Relaxed structures: SnPtSe4

Sheets with different numbers of (100) layers were taken from layered SnPtSe4, stacked as in the bulk. Indices refer to the conventional cell of the ordered crystal (C2/c). On the hexagonal axes of the simpler crystal in which Sn and Pt aren't told apart, (100) is of the type {0001}. Each sheet stands free in vacuum, and its atoms and in-plane lattice relaxed.

A sheet of SnPtSe4 (C2/c), 1 layer, relaxed in PBE+D3(BJ) (GPAW):
12
Lattice="6.4875 0 0 0 7.5176 0 0 0 15.9712" pbc="T T F"
Se 0.646 1.093 6.466
Se 3.89 6.425 6.466
Se 3.708 2.923 6.577
Se 0.464 4.595 6.577
Sn 4.866 0.912 7.986
Pt 1.622 2.853 7.986
Pt 4.866 4.665 7.986
Sn 1.622 6.605 7.986
Se 6.023 2.923 9.394
Se 2.78 4.595 9.394
Se 2.597 1.093 9.505
Se 5.841 6.425 9.505

A sheet of SnPtSe4 (C2/c), 2 layers, relaxed in PBE+D3(BJ) (GPAW):
24
Lattice="6.5274 0 0 0 7.5416 0 0 0 21.4084" pbc="T T F"
Se 0.664 1.111 6.383
Se 3.928 6.431 6.383
Se 3.736 2.942 6.508
Se 0.472 4.599 6.508
Sn 4.903 0.918 7.882
Pt 1.642 2.859 7.916
Pt 4.906 4.682 7.916
Sn 1.64 6.623 7.882
Se 6.071 2.918 9.308
Se 2.807 4.624 9.308
Se 2.618 1.076 9.401
Se 5.882 6.466 9.401
Se 3.885 2.695 12.008
Se 0.621 4.847 12.008
Se 0.432 0.853 12.1
Se 3.696 6.689 12.1
Pt 4.861 0.912 13.492
Sn 1.6 2.852 13.526
Sn 4.864 4.689 13.526
Pt 1.597 6.63 13.492
Se 2.767 0.829 14.9
Se 6.031 6.713 14.9
Se 5.839 2.66 15.025
Se 2.576 4.881 15.025
